Relaxed structures: MnB2

In MnB2, one B atom in 16 was replaced by F or Br. All runs used one cell of 24 atoms, in which the atoms and the lattice relaxed.

F substituting for B in MnB2 (P6/mmm), 1 in 16, spin-polarized, relaxed in PBEsol (VASP):
{"group": "P3m1", "cell": {"a": 6.02, "c": 5.866}, "sites": [["B", "1a", 0, 0, 0.7327], ["B", "1b", "1/3", "2/3", 0.2536], ["B", "1b", "1/3", "2/3", 0.7309], ["B", "3d", 0.0028, 0.5014, 0.2551], ["B", "3d", 0.3289, 0.1645, 0.7525], ["B", "3d", 0.3599, 0.18, 0.2853], ["B", "3d", 0.5007, 0.0014, 0.7508], ["F", "1a", 0, 0, 0.1471], ["Mn", "1c", "2/3", "1/3", 0.0032], ["Mn", "1c", "2/3", "1/3", 0.5457], ["Mn", "3d", 0.17, 0.34, 0.5088], ["Mn", "3d", 0.183, 0.366, 0.9765]]}

F substituting for B in MnB2 (P6/mmm), 1 in 16, spin-polarized, relaxed in r2SCAN (VASP):
{"group": "P3m1", "cell": {"a": 6.076, "c": 6.25}, "sites": [["B", "1a", 0, 0, 0.2557], ["B", "1a", 0, 0, 0.7343], ["B", "1c", "2/3", "1/3", 0.7272], ["B", "3d", 0.0367, 0.5184, 0.2948], ["B", "3d", 0.1658, 0.3316, 0.2586], ["B", "3d", 0.1671, 0.3343, 0.7485], ["B", "3d", 0.5021, 0.0042, 0.7506], ["F", "1c", "2/3", "1/3", 0.1221], ["Mn", "1b", "1/3", "2/3", 0.005], ["Mn", "1b", "1/3", "2/3", 0.541], ["Mn", "3d", 0.3057, 0.1528, 0.9851], ["Mn", "3d", 0.3337, 0.1669, 0.5006]]}

Br substituting for B in MnB2 (P6/mmm), 1 in 16, spin-polarized, relaxed in PBEsol (VASP):
{"group": "P3m1", "cell": {"a": 6.081, "c": 6.262}, "sites": [["B", "1a", 0, 0, 0.2249], ["B", "1a", 0, 0, 0.7201], ["B", "1c", "2/3", "1/3", 0.7377], ["B", "3d", 0.1337, 0.5668, 0.3174], ["B", "3d", 0.1596, 0.3192, 0.2255], ["B", "3d", 0.1661, 0.3322, 0.7536], ["B", "3d", 0.5009, 0.0018, 0.7674], ["Br", "1c", "2/3", "1/3", 0.1705], ["Mn", "1b", "1/3", "2/3", 0.0045], ["Mn", "1b", "1/3", "2/3", 0.6011], ["Mn", "3d", 0.2932, 0.1466, 0.9488], ["Mn", "3d", 0.324, 0.162, 0.5011]]}

Br substituting for B in MnB2 (P6/mmm), 1 in 16, spin-polarized, relaxed in r2SCAN (VASP) (doubtful):
{"group": "P3m1", "cell": {"a": 6.194, "c": 6.634}, "sites": [["B", "1a", 0, 0, 0.2387], ["B", "1a", 0, 0, 0.7344], ["B", "1c", "2/3", "1/3", 0.7275], ["B", "3d", 0.1394, 0.5697, 0.3146], ["B", "3d", 0.1604, 0.3208, 0.2375], ["B", "3d", 0.167, 0.334, 0.75], ["B", "3d", 0.5029, 0.0058, 0.7524], ["Br", "1c", "2/3", "1/3", 0.1703], ["Mn", "1b", "1/3", "2/3", 0.5928], ["Mn", "1b", "1/3", "2/3", 0.9945], ["Mn", "3d", 0.2971, 0.1486, 0.9603], ["Mn", "3d", 0.3242, 0.1621, 0.4991]]}
